Relaxed structures: BaSrAl2As2

In BaSrAl2As2, every Al atom was replaced by Ga or In. Each began in the structure of BaSrAl2As2, and the atoms and the lattice relaxed within its symmetry.

BaSrIn2As2 (Pm), held on the lattice of BaSrAl2As2, relaxed in PBEsol (GPAW):
{"group": "Pm", "cell": {"a": 5.359, "b": 4.197, "c": 7.206, "beta": 90.43}, "sites": [["As", "1a", 0.6592, 0, 0.3303], ["As", "1b", 0.5896, 0.5, 0.836], ["Ba", "1a", 0.9894, 0, 0.9886], ["In", "1a", 0.3972, 0, 0.6426], ["In", "1b", 0.4044, 0.5, 0.1903], ["Sr", "1b", 0.9602, 0.5, 0.5122]]}
